Relaxed structures: MgC2

In MgC2, every Mg atom was replaced by Be, Ca or Sr. Each began in the structure of MgC2, and the atoms and the lattice relaxed within its symmetry.

BeC2 (P42/mnm), unstable to distortion according to a learned potential, relaxed in rev-vdW-DF2 (VASP) (doubtful: two programs disagree under rev-vdW-DF2):
{"group": "P4_2/mnm", "cell": {"a": 3.362, "c": 5.047}, "sites": [["Be", "2a", 0, 0, 0], ["C", "4f", 0.132, 0.868, 0.5]]}

BeC2 (P42/mnm), unstable to distortion according to a learned potential, relaxed in LDA (GPAW):
{"group": "P4_2/mnm", "cell": {"a": 3.343, "c": 4.831}, "sites": [["Be", "2a", 0, 0, 0], ["C", "4f", 0.1321, 0.8679, 0.5]]}

CaC2 (P42/mnm), unstable to distortion according to a learned potential, relaxed in r2SCAN+rVV10 (VASP):
{"group": "P4_2/mnm", "cell": {"a": 4.394, "c": 5.317}, "sites": [["C", "4f", 0.1006, 0.8994, 0.5], ["Ca", "2a", 0, 0, 0]]}

CaC2 (P42/mnm), unstable to distortion according to a learned potential, relaxed in rev-vdW-DF2 (VASP):
{"group": "P4_2/mnm", "cell": {"a": 4.388, "c": 5.306}, "sites": [["C", "4f", 0.1012, 0.8988, 0.5], ["Ca", "2a", 0, 0, 0]]}

CaC2 (P42/mnm), unstable to distortion according to a learned potential, relaxed in LDA (GPAW):
{"group": "P4_2/mnm", "cell": {"a": 4.328, "c": 5.192}, "sites": [["C", "4f", 0.1019, 0.8981, 0.5], ["Ca", "2a", 0, 0, 0]]}

SrC2 (P42/mnm), unstable to distortion according to a learned potential, relaxed in r2SCAN+rVV10 (VASP):
{"group": "P4_2/mnm", "cell": {"a": 4.651, "c": 5.651}, "sites": [["C", "4f", 0.0952, 0.9048, 0.5], ["Sr", "2a", 0, 0, 0]]}

SrC2 (P42/mnm), unstable to distortion according to a learned potential, relaxed in rev-vdW-DF2 (VASP):
{"group": "P4_2/mnm", "cell": {"a": 4.648, "c": 5.642}, "sites": [["C", "4f", 0.0956, 0.9044, 0.5], ["Sr", "2a", 0, 0, 0]]}

SrC2 (P42/mnm), unstable to distortion according to a learned potential, relaxed in LDA (GPAW):
{"group": "P4_2/mnm", "cell": {"a": 4.587, "c": 5.524}, "sites": [["C", "4f", 0.0963, 0.9037, 0.5], ["Sr", "2a", 0, 0, 0]]}
